Relaxed structures: Cd3Hg2Se5

Biaxial strain was applied to Cd3Hg2Se5 in the (110) plane. Positive strain is tensile. Indices refer to the conventional cell of the ordered crystal (I-4m2). On the cubic axes of the simpler crystal in which Cd and Hg aren't told apart, (110) is of the type {100}. The atoms and the rest of the lattice relaxed, so that the only stress is the imposed one.

Cd3Hg2Se5 (I-4m2), -1.2% biaxial strain in the (110) plane, relaxed in PBEsol (VASP):
{"group": "F222", "cell": {"a": 6.06, "b": 6.241, "c": 30.008}, "sites": [["Cd", "4a", 0, 0, 0], ["Cd", "8g", 0, 0, 0.2004], ["Hg", "8g", 0, 0, 0.3998], ["Se", "4d", 0.25, 0.25, 0.75], ["Se", "8h", 0.25, 0.25, 0.1509], ["Se", "8h", 0.25, 0.25, 0.5495]]}

Cd3Hg2Se5 (I-4m2), -2.4% biaxial strain in the (110) plane, relaxed in PBEsol (VASP):
{"group": "F222", "cell": {"a": 5.986, "b": 6.345, "c": 29.643}, "sites": [["Cd", "4b", 0, 0, 0.5], ["Cd", "8g", 0, 0, 0.2996], ["Hg", "8g", 0, 0, 0.1002], ["Se", "4c", 0.25, 0.25, 0.25], ["Se", "8h", 0.25, 0.25, 0.0495], ["Se", "8h", 0.25, 0.25, 0.6509]]}

Cd3Hg2Se5 (I-4m2), -3.6% biaxial strain in the (110) plane, relaxed in PBEsol (VASP):
{"group": "F222", "cell": {"a": 5.913, "b": 6.448, "c": 29.279}, "sites": [["Cd", "4b", 0, 0, 0.5], ["Cd", "8g", 0, 0, 0.2996], ["Hg", "8g", 0, 0, 0.1002], ["Se", "4c", 0.25, 0.25, 0.25], ["Se", "8h", 0.25, 0.25, 0.0495], ["Se", "8h", 0.25, 0.25, 0.6509]]}

Cd3Hg2Se5 (I-4m2), -3.6% biaxial strain in the (110) plane, other dimensions held, relaxed in PBEsol (VASP):
{"group": "F222", "cell": {"a": 5.913, "b": 6.133, "c": 29.279}, "sites": [["Cd", "4b", 0, 0, 0.5], ["Cd", "8g", 0, 0, 0.2996], ["Hg", "8g", 0, 0, 0.1002], ["Se", "4c", 0.25, 0.25, 0.25], ["Se", "8h", 0.25, 0.25, 0.0495], ["Se", "8h", 0.25, 0.25, 0.651]]}
